Relaxed structures: Ti4InGa

In Ti4InGa, every Ti atom was replaced by Nb or Hf. Each began in the structure of Ti4InGa, and the atoms and the lattice relaxed within its symmetry.

Ti4InGa (C2/m), relaxed in PBEsol (our DFT code):
{"group": "C2/m", "cell": {"a": 9.751, "b": 3.012, "c": 7.401, "beta": 112.16}, "sites": [["Ga", "2c", 0, 0, 0.5], ["In", "2a", 0, 0, 0], ["Ti", "4i", 0.165, 0.5, 0.3437], ["Ti", "4i", 0.1685, 0.5, 0.822]]}

Ti4InGa (C2/m), relaxed in r2SCAN (our DFT code) (doubtful: it relaxed to a cell whose proportions differ from the given one's by over 8%):
{"group": "C2/m", "cell": {"a": 10.179, "b": 3.154, "c": 6.852, "beta": 109.58}, "sites": [["Ga", "2c", 0, 0, 0.5], ["In", "2a", 0, 0, 0], ["Ti", "4i", 0.1663, 0.5, 0.3437], ["Ti", "4i", 0.1706, 0.5, 0.8249]]}

Ti4InGa (C2/m), relaxed in MS-B86bl (VASP):
{"group": "C2/m", "cell": {"a": 9.998, "b": 3.067, "c": 7.295, "beta": 111.39}, "sites": [["Ga", "2c", 0, 0, 0.5], ["In", "2a", 0, 0, 0], ["Ti", "4i", 0.1641, 0.5, 0.3433], ["Ti", "4i", 0.1691, 0.5, 0.8233]]}

Ti4InGa (C2/m), relaxed in HSE06 (our DFT code):
{"group": "C2/m", "cell": {"a": 10.041, "b": 3.048, "c": 7.204, "beta": 110.92}, "sites": [["Ga", "2c", 0, 0, 0.5], ["In", "2a", 0, 0, 0], ["Ti", "4i", 0.1658, 0.5, 0.3425], ["Ti", "4i", 0.1694, 0.5, 0.8245]]}

Ti4InGa (C2/m), relaxed in AM05 (SIESTA):
{"group": "C2/m", "cell": {"a": 9.826, "b": 3.033, "c": 7.339, "beta": 111.77}, "sites": [["Ga", "2c", 0, 0, 0.5], ["In", "2a", 0, 0, 0], ["Ti", "4i", 0.1656, 0.5, 0.3443], ["Ti", "4i", 0.1695, 0.5, 0.8223]]}

Nb4InGa (C2/m), relaxed in r2SCAN (our DFT code):
{"group": "C2/m", "cell": {"a": 9.653, "b": 3.477, "c": 6.973, "beta": 111.06}, "sites": [["Ga", "2c", 0, 0, 0.5], ["In", "2a", 0, 0, 0], ["Nb", "4i", 0.1695, 0.5, 0.8244], ["Nb", "4i", 0.171, 0.5, 0.3445]]}

Nb4InGa (C2/m), relaxed in MS-B86bl (VASP):
{"group": "C2/m", "cell": {"a": 9.638, "b": 3.454, "c": 6.983, "beta": 111.16}, "sites": [["Ga", "2c", 0, 0, 0.5], ["In", "2a", 0, 0, 0], ["Nb", "4i", 0.1698, 0.5, 0.8249], ["Nb", "4i", 0.1713, 0.5, 0.3442]]}

Nb4InGa (C2/m), relaxed in HSE06 (our DFT code):
{"group": "C2/m", "cell": {"a": 9.672, "b": 3.486, "c": 6.881, "beta": 110.7}, "sites": [["Ga", "2c", 0, 0, 0.5], ["In", "2a", 0, 0, 0], ["Nb", "4i", 0.1717, 0.5, 0.8257], ["Nb", "4i", 0.1729, 0.5, 0.3456]]}

Nb4InGa (C2/m), relaxed in AM05 (SIESTA):
{"group": "C2/m", "cell": {"a": 9.59, "b": 3.449, "c": 6.95, "beta": 111.12}, "sites": [["Ga", "2c", 0, 0, 0.5], ["In", "2a", 0, 0, 0], ["Nb", "4i", 0.1694, 0.5, 0.8248], ["Nb", "4i", 0.1715, 0.5, 0.344]]}

Hf4InGa (C2/m), relaxed in PBEsol (our DFT code):
{"group": "C2/m", "cell": {"a": 10.492, "b": 3.207, "c": 7.722, "beta": 111.5}, "sites": [["Ga", "2c", 0, 0, 0.5], ["Hf", "4i", 0.1584, 0.5, 0.34], ["Hf", "4i", 0.1652, 0.5, 0.8217], ["In", "2a", 0, 0, 0]]}

Hf4InGa (C2/m), relaxed in r2SCAN (our DFT code) (doubtful: it relaxed to a cell whose proportions differ from the given one's by over 8%):
{"group": "C2/m", "cell": {"a": 11.209, "b": 3.411, "c": 6.857, "beta": 107.65}, "sites": [["Ga", "2c", 0, 0, 0.5], ["Hf", "4i", 0.1588, 0.5, 0.3402], ["Hf", "4i", 0.1654, 0.5, 0.8233], ["In", "2a", 0, 0, 0]]}

Hf4InGa (C2/m), relaxed in HSE06 (our DFT code):
{"group": "C2/m", "cell": {"a": 10.917, "b": 3.272, "c": 7.52, "beta": 110.07}, "sites": [["Ga", "2c", 0, 0, 0.5], ["Hf", "4i", 0.1592, 0.5, 0.3391], ["Hf", "4i", 0.165, 0.5, 0.8234], ["In", "2a", 0, 0, 0]]}

Hf4InGa (C2/m), held on the lattice of Ti4InGa, relaxed in PBEsol (our DFT code):
{"group": "C2/m", "cell": {"a": 9.751, "b": 3.012, "c": 7.401, "beta": 112.16}, "sites": [["Ga", "2c", 0, 0, 0.5], ["Hf", "4i", 0.1587, 0.5, 0.3398], ["Hf", "4i", 0.1651, 0.5, 0.8219], ["In", "2a", 0, 0, 0]]}

Hf4InGa (C2/m), held on the lattice of Ti4InGa, relaxed in r2SCAN (our DFT code) (doubtful: it relaxed to a cell whose proportions differ from the given one's by over 8%):
{"group": "C2/m", "cell": {"a": 10.177, "b": 3.154, "c": 6.854, "beta": 109.58}, "sites": [["Ga", "2c", 0, 0, 0.5], ["Hf", "4i", 0.1579, 0.5, 0.3399], ["Hf", "4i", 0.1648, 0.5, 0.8221], ["In", "2a", 0, 0, 0]]}

Hf4InGa (C2/m), held on the lattice of Ti4InGa, relaxed in HSE06 (our DFT code):
{"group": "C2/m", "cell": {"a": 10.041, "b": 3.048, "c": 7.202, "beta": 110.92}, "sites": [["Ga", "2c", 0, 0, 0.5], ["Hf", "4i", 0.1577, 0.5, 0.3393], ["Hf", "4i", 0.1644, 0.5, 0.8219], ["In", "2a", 0, 0, 0]]}
